Orthorhombic Ru3PtAgAl4 from first principles

This crystal was derived from Ru3NiAgAl4 (Fmm2; itself made from RuAl2 by substitution) by replacing Ni by Pt.

PBEsol: plane-wave DFT (our DFT code), gave the structure
HSE06: hybrid DFT (our DFT code), at the PBEsol geometry
PET-OMat-S: machine-learned potential, relaxed for itself
HISS: hybrid DFT (our DFT code), at the PBEsol geometry

Computing times, on virtual CPUs of a shared AMD EPYC server
Method | k-points | One run
PBEsol (our DFT code) | 9×9×9 | 2 min on 1 CPU
r2SCAN (VASP) | 9×9×9 | not given
HLE17 (VASP) | 9×9×9 | not given
HSE06 (our DFT code) | 9×9×9 | 2.4 min on 12 CPUs
HISS (our DFT code) | 9×9×9 | 3.8 min on 12 CPUs
RPA@PBEsol (VASP) | n/a | not given
PET-OMat-S | n/a | under 1 s on 1 CPU
One run is the wall time to compute the 9-atom cell from scratch, at fixed geometry with those k-points, plus any analysis of its bands, orbitals and charges, which differs between methods. The RPA's time for a cell covers about twenty starts of its program, on the primitive cell and several k-meshes, which count as one run.

A machine-learned potential finds that this structure, once disturbed, distorts and gains at least 47 meV per atom. HSE06 tends to make a metal's bands too wide and its moments too large, so a GGA is often nearer to measurement. HISS tends to make a metal's bands too wide and its moments too large, so a GGA is often nearer to measurement. HISS is a doubly range-separated hybrid on PBE, with exact exchange only at middle range. The density of states is a broadened average over interpolated bands, and can be 20% or more from the value at the Fermi level itself.

The crystal is orthorhombic (Fmm2). Its primitive cell in extended XYZ format, in Å:
9
Lattice="-4.5205 0 0 2.2602 0 4.2664 2.2602 6.6241 0" pbc="T T T"
Al 2.26 4.463 1.492
Al 2.26 4.418 4.174
Al 0 2.161 1.492
Al 0 2.206 4.174
Pt 0 0 0.036
Ru 0 4.342 2.829
Ru 2.26 2.282 2.829
Ru 0 0 2.888
Ag -2.26 0 1.42

At 0 K, PET-OMat-S finds it unstable, with imaginary vibration at the zone centre (down to 56i cm⁻¹). The RPA's numerical error is about 5 meV per atom in a crystal with a clear gap and 15 in one without (40 in a magnetic metal), or at times three times that, so it doesn't resolve smaller differences. In RPA@PBEsol (VASP), at the PBEsol geometry and so with some strain energy, this crystal's formation energy from the elements is −0.300 eV/atom.

Property | PBEsol | HSE06 | PET-OMat-S | HISS
Formation energy (eV/atom) | −0.299 | n/a | −0.302 | n/a
Volume per atom (Å³) | 14.19 | n/a | 14.65 | n/a
Density of states at E_F (states/eV per atom) | 0.62 | 0.48 | n/a | 0.39

It has no band gap in PBEsol. It has none in HSE06 or HISS either.